TiIr3Al8 (Cmmm)

TiIr3Al8 was built from TiCu3Al8 (C222; itself made from Al2Cu by substitution) by replacing Cu by Pt, then replacing Pt by Ir.

How was it computed?
Structure relaxed by PBEsol in the program VASP. Relaxed separately: the machine-learned potential MACE-MPA-0.

Computing times, on virtual CPUs of a shared server
Method | k-points | One run
PBEsol (VASP) | 7×7×4 | 3.3 min on 2 CPUs
SCAN (VASP) | 7×7×4 | 3.7 min on 6 CPUs
MACE-MPA-0 | n/a | under 1 s on 1 CPU
One run is the wall time to compute the 12-atom cell from scratch, at fixed geometry with those k-points, plus any analysis of its bands, orbitals and charges, which differs between methods.

The density of states is a broadened average over interpolated bands, and can be 20% or more from the value at the Fermi level itself.

Where are the atoms?
The crystal is orthorhombic (Cmmm). Its primitive cell in POSCAR format:
TiIr3Al8
1.0
2.7452 -4.3747 0
2.7452 4.3747 0
0 0 8.7441
Al Ti Ir
8 1 3
Direct
0.7498 0.7498 0.754
0 0.5 0.5
0 0.5 0
0.2502 0.2502 0.754
0.2502 0.2502 0.246
0.5 0 0
0.5 0 0.5
0.7498 0.7498 0.246
0.5 0.5 0.5
0.5 0.5 0
0 0 0
0 0 0.5

What is known of its stability?
At 0 K, MACE-MPA-0 finds no imaginary vibration in a supercell of 48 atoms.

What does the calculation predict?
Formation energy (eV/atom): PBEsol gives −0.463, MACE-MPA-0 gives −0.486
Volume per atom (Å³): PBEsol gives 17.50, MACE-MPA-0 gives 17.71
Bulk modulus (GPa): MACE-MPA-0 gives 134
Density of states within 0.4 eV of E_F (states/eV per atom): PBEsol gives 0.37

It has no band gap in PBEsol, and the states at the Fermi level are mainly Ir d and Ti d.